Relaxed structures: Al4CO4

In Al4CO4, one O atom in 16 (site 2 of 3) was replaced by H or P. All runs used one cell of 36 atoms, in which the atoms and the lattice relaxed.

H substituting for O (site 2 of 3) in Al4CO4 (Cmc21), 1 in 16, spin-polarized, relaxed in r2SCAN:
36
Lattice="-5.7745 0 0 0 8.5066 0.0675 2.8872 -4.325 -9.1086" pbc="T T T"
Al 0 -0.616 -9.032
Al 0 -3.519 -8.392
Al -2.887 0.748 -8.286
C 0 -1.823 -7.488
C -2.887 2.491 -7.448
O 0 3.602 -7.28
H -2.887 -0.463 -7.143
Al -1.493 -1.367 -6.428
Al 1.493 -1.367 -6.428
Al -1.32 2.768 -6.417
Al 1.32 2.768 -6.417
O -2.887 -2.493 -6.009
O 0 1.631 -5.846
O -1.476 3.712 -4.865
O 1.476 3.712 -4.865
O -1.406 -0.572 -4.802
O 1.406 -0.572 -4.802
Al 0 0.505 -4.455
Al -2.887 4.792 -4.549
Al -2.887 -0.877 -3.785
Al 0 3.392 -3.828
C 0 1.679 -2.907
C -2.887 5.874 -2.906
O -2.887 0.508 -2.715
O 0 4.745 -2.722
Al -4.205 1.4 -1.879
Al -1.569 1.4 -1.879
Al -4.461 5.607 -1.867
Al -1.313 5.607 -1.867
O -2.887 2.574 -1.35
O 0 6.809 -1.36
O -4.363 0.514 -0.311
O -1.411 0.514 -0.311
O -4.333 4.742 -0.272
O -1.441 4.742 -0.272
Al 0 7.941 0.054

H substituting for O (site 2 of 3) in Al4CO4 (Cmc21), 1 in 16, spin-polarized, relaxed in PBEsol (doubtful):
36
Lattice="-5.7802 0 0 0 8.5581 0.0348 2.8901 -4.3158 -9.1523" pbc="T T T"
Al -2.89 3.72 -9.099
Al 0 -3.466 -8.433
Al -2.89 0.877 -8.422
C 0 -1.711 -7.563
C -2.89 2.564 -7.499
H -2.89 -0.492 -7.267
O 0 3.741 -7.284
Al -1.322 2.844 -6.453
Al 1.322 2.844 -6.453
Al -1.502 -1.506 -6.427
Al 1.502 -1.506 -6.427
O -2.89 -2.611 -6.016
O 0 1.653 -5.967
O -1.431 -0.549 -4.902
O 1.431 -0.549 -4.902
O -1.476 3.712 -4.858
O 1.476 3.712 -4.858
Al 0 0.53 -4.554
Al -2.89 4.783 -4.526
Al -2.89 -0.863 -3.826
Al 0 3.41 -3.817
C 0 1.663 -2.963
C -2.89 5.943 -2.946
O -2.89 0.51 -2.738
O 0 4.781 -2.712
Al -4.216 1.409 -1.909
Al -1.564 1.409 -1.909
Al -4.457 5.68 -1.888
Al -1.323 5.68 -1.888
O -2.89 2.604 -1.4
O 0 6.858 -1.342
O -4.363 0.549 -0.31
O -1.417 0.549 -0.31
O -4.321 4.805 -0.277
O -1.459 4.805 -0.277
Al -2.89 3.746 0.01

P substituting for O (site 2 of 3) in Al4CO4 (Cmc21), 1 in 16, spin-polarized, relaxed in r2SCAN:
36
Lattice="-5.7596 0 0 0 8.5575 -0.1174 2.8798 -4.1541 -9.1592" pbc="T T T"
Al 0 -0.304 -9.189
Al -2.88 3.906 -9.239
Al -2.88 1.082 -8.586
Al 0 -3.338 -8.45
P -2.88 -1.174 -8.264
C 0 -1.555 -7.598
C -2.88 2.768 -7.606
O 0 3.945 -7.338
Al -1.313 2.997 -6.538
Al 1.313 2.997 -6.538
Al -1.547 -1.468 -6.421
Al 1.547 -1.468 -6.421
O 0 1.787 -6.045
O -2.88 -2.573 -5.773
O -1.419 -0.467 -4.931
O 1.419 -0.467 -4.931
O -1.464 3.769 -4.895
O 1.464 3.769 -4.895
Al 0 0.632 -4.631
Al -2.88 4.824 -4.531
Al -2.88 -0.795 -3.854
Al 0 3.458 -3.84
C 0 1.711 -2.989
C -2.88 6.061 -3.043
O -2.88 0.588 -2.781
O 0 4.846 -2.769
Al -4.429 5.795 -1.991
Al -1.331 5.795 -1.991
Al -4.202 1.441 -1.908
Al -1.558 1.441 -1.908
O 0 6.954 -1.502
O -2.88 2.641 -1.39
O -4.201 5.048 -0.384
O -1.558 5.048 -0.384
O -4.305 0.487 -0.349
O -1.454 0.487 -0.349

P substituting for O (site 2 of 3) in Al4CO4 (Cmc21), 1 in 16, spin-polarized, relaxed in PBEsol:
36
Lattice="-5.7759 0 0 0 8.5655 -0.1148 2.8879 -4.161 -9.179" pbc="T T T"
Al 0 -0.311 -9.202
Al -2.888 3.903 -9.246
Al -2.888 1.071 -8.596
Al 0 -3.333 -8.47
P -2.888 -1.208 -8.315
C 0 -1.55 -7.616
C -2.888 2.763 -7.617
O 0 3.954 -7.349
Al -1.318 3.002 -6.548
Al 1.318 3.002 -6.548
Al -1.553 -1.464 -6.445
Al 1.553 -1.464 -6.445
O 0 1.791 -6.054
O -2.888 -2.572 -5.788
O -1.423 -0.465 -4.947
O 1.423 -0.465 -4.947
O -1.471 3.771 -4.9
O 1.471 3.771 -4.9
Al 0 0.633 -4.638
Al -2.888 4.829 -4.534
Al -2.888 -0.8 -3.87
Al 0 3.457 -3.85
C 0 1.709 -2.994
C -2.888 6.066 -3.045
O -2.888 0.588 -2.789
O 0 4.849 -2.772
Al -4.441 5.798 -1.99
Al -1.335 5.798 -1.99
Al -4.216 1.441 -1.909
Al -1.56 1.441 -1.909
O 0 6.96 -1.499
O -2.888 2.641 -1.391
O -4.212 5.051 -0.376
O -1.564 5.051 -0.376
O -4.318 0.485 -0.346
O -1.458 0.485 -0.346
